Computed properties of Ag2SnFCl5 (I4mm)

Ag2SnFCl5 was derived from Tl2SnFCl5 (I4mm) by replacing Tl by Ag.

The geometry is from PBEsol (GPAW, 600 eV cutoff) under symmetry constraints. Single-point runs followed with the hybrid HSE06 (VASP). Values from the machine-learned potential PET-MAD-S 1.6 follow a separate relaxation.

Computing times, on virtual CPUs of a shared Intel Xeon server
Method | k-points | One run
PBEsol (GPAW) | 5×5×5 | 2.8 min on 2 CPUs
r2SCAN (VASP) | 5×5×5 | not given
r2SCAN0 (VASP) | 3×3×3 | not given
HSE06 (VASP) | 3×3×3 | not given
PET-MAD-S 1.6 | n/a | under 1 s on 1 CPU
One run is the wall time to compute the 9-atom cell from scratch, at fixed geometry with those k-points, plus any analysis of its bands, orbitals and charges, which differs between methods.

An atom moved by 1.9 Å as the cell relaxed, so its bonds may not be those that it was built with. A machine-learned potential finds that this structure, once disturbed, distorts and gains at least 31 meV per atom.

The crystal is tetragonal (I4mm). Its primitive cell in POSCAR format:
Ag2SnFCl5
1.0
-3.6684 3.6684 5.0501
3.6684 -3.6684 5.0501
3.6684 3.6684 -5.0501
F Cl Sn Ag
1 5 1 2
Direct
0.9996 0.9996 0
0.575 0.575 0
0.0565 0.5761 0
0.0565 0.0565 0.4804
0.5761 0.0565 0
0.5761 0.5761 0.5196
0.8083 0.8083 0
0.322 0.822 0.5
0.822 0.322 0.5

Ag has 4 Cl at 2.60 Å; Sn has 5 Cl at 2.36 to 2.49 and 1 F at 1.93 Å.

Property | PBEsol | HSE06 | PET-MAD-S 1.6
Band gap (eV) | 0.85 | 2.28 | n/a
Formation energy (eV/atom) | −0.871 | n/a | −1.031
Volume per atom (Å³) | 30.20 | n/a | 29.43
Harmonic-mean electron mass (m_e) | 0.455 | n/a | n/a

In PBEsol the gap is direct; the valence edge is mainly Ag d and Cl p. r2SCAN0 typically makes a semiconductor's gap 0.7 eV too wide. The hybrid r2SCAN0 in the program VASP disagrees on the band gap, giving 3.25 eV.

At 0 K, PET-MAD-S 1.6 finds it unstable, with imaginary vibration at the zone centre (down to 63i cm⁻¹).